HfZr3TiN5 (R3m)

The starting structure is that of ZrN (Fm-3m), with 1/5 of the Zr replaced by Hf and 1/5 of the Zr replaced by Ti in one ordered arrangement.

Method
r2SCAN: meta-GGA DFT (our DFT code), gave the structure
LDA: plane-wave DFT (our DFT code), relaxed for itself
PET-MAD-S 1.6: machine-learned potential, relaxed for itself

Computing times, on virtual CPUs of a shared Intel Xeon (Granite Rapids) server
Method | k-points | One run
r2SCAN (our DFT code) | 12×12×12 | 2.1 min on 6 CPUs
r2SCAN (VASP) | 12×12×12 | not given
LDA (our DFT code) | 12×12×12 | 3.1 min on 2 CPUs
revTPSS (VASP) | 12×12×12 | not given
PET-MAD-S 1.6 | n/a | under 1 s on 1 CPU
One run is the wall time to compute the 10-atom cell from scratch, at fixed geometry with those k-points, plus any analysis of its bands, orbitals and charges, which differs between methods.

The density of states is a broadened average over interpolated bands, and can be 20% or more from the value at the Fermi level itself.

Structure
The crystal is trigonal (R3m). Its primitive cell in fractional coordinates:
a, b, c = 3.193, 3.193, 13.126 Å; α, β, γ = 90°, 83.01°, 60°
N 0.993 0.0035 0.0105
N 0.1964 0.4018 0.2054
N 0.4073 0.7963 0.389
N 0.6038 0.1981 0.5942
N 0.7999 0.6 0.8001
Ti 0.7995 0.1003 0.3008
Zr 0.0064 0.4968 0.4904
Zr 0.201 0.8995 0.6985
Zr 0.3983 0.3008 0.9025
Hf 0.5943 0.7029 0.1086

Properties
Formation energy (eV/atom): r2SCAN gives −1.913, LDA gives −2.120, PET-MAD-S 1.6 gives −1.949
Bulk modulus (GPa): PET-MAD-S 1.6 gives 216
Density of states within 0.4 eV of E_F (states/eV per atom): r2SCAN gives 0.34, LDA gives 0.33

Stability
At 0 K, PET-MAD-S 1.6 finds no imaginary vibration in a supercell of 40 atoms.